Relaxed structures: VReS4

In a sheet of VReS4, every S atom was replaced by Se or Te. Each began in the structure of VReS4, and the atoms and the in-plane lattice relaxed within its symmetry.

A sheet of VReSe4, relaxed in r2SCAN (VASP):
6
Lattice="5.6952 0 0 0 3.2704 0 0 0 16.2374" pbc="T T F"
Se 1.871 0 6.506
Se 4.766 1.635 6.506
Re 3.778 0 8.119
V 0.94 1.635 8.119
Se 1.871 0 9.731
Se 4.766 1.635 9.731

A sheet of VReSe4, relaxed in PBEsol (Quantum ESPRESSO):
6
Lattice="5.597 0 0 0 3.2197 0 0 0 16.2374" pbc="T T F"
Se 1.836 0 6.496
Se 4.686 1.61 6.494
Re 3.711 0 8.119
V 0.928 1.61 8.119
Se 1.836 0 9.742
Se 4.686 1.61 9.743

A sheet of VReTe4, relaxed in r2SCAN (VASP):
6
Lattice="6.1525 0 0 0 3.5328 0 0 0 16.5369" pbc="T T F"
Te 2.033 0 6.51
Te 5.138 1.766 6.543
Re 4.065 0 8.268
V 1.03 1.766 8.268
Te 2.033 0 10.027
Te 5.138 1.766 9.994

A sheet of VReTe4, relaxed in PBEsol (Quantum ESPRESSO):
6
Lattice="6.047 0 0 0 3.4804 0 0 0 16.5369" pbc="T T F"
Te 1.992 0 6.492
Te 5.055 1.74 6.52
Re 3.993 0 8.268
V 1.018 1.74 8.268
Te 1.992 0 10.045
Te 5.055 1.74 10.017

A sheet of VReSe4, held on the lattice of VReS4, relaxed in r2SCAN (VASP):
6
Lattice="5.4307 0 0 0 3.1227 0 0 0 16.2617" pbc="T T F"
Se 1.781 0 6.467
Se 4.548 1.561 6.462
Re 3.604 0 8.131
V 0.895 1.561 8.131
Se 1.781 0 9.794
Se 4.548 1.561 9.8

A sheet of VReSe4, held on the lattice of VReS4, relaxed in PBEsol (Quantum ESPRESSO):
6
Lattice="5.3467 0 0 0 3.0794 0 0 0 16.2617" pbc="T T F"
Se 4.479 1.54 6.449
Se 1.752 0 6.458
Re 3.548 0 8.131
V 0.883 1.54 8.131
Se 1.752 0 9.804
Se 4.479 1.54 9.813
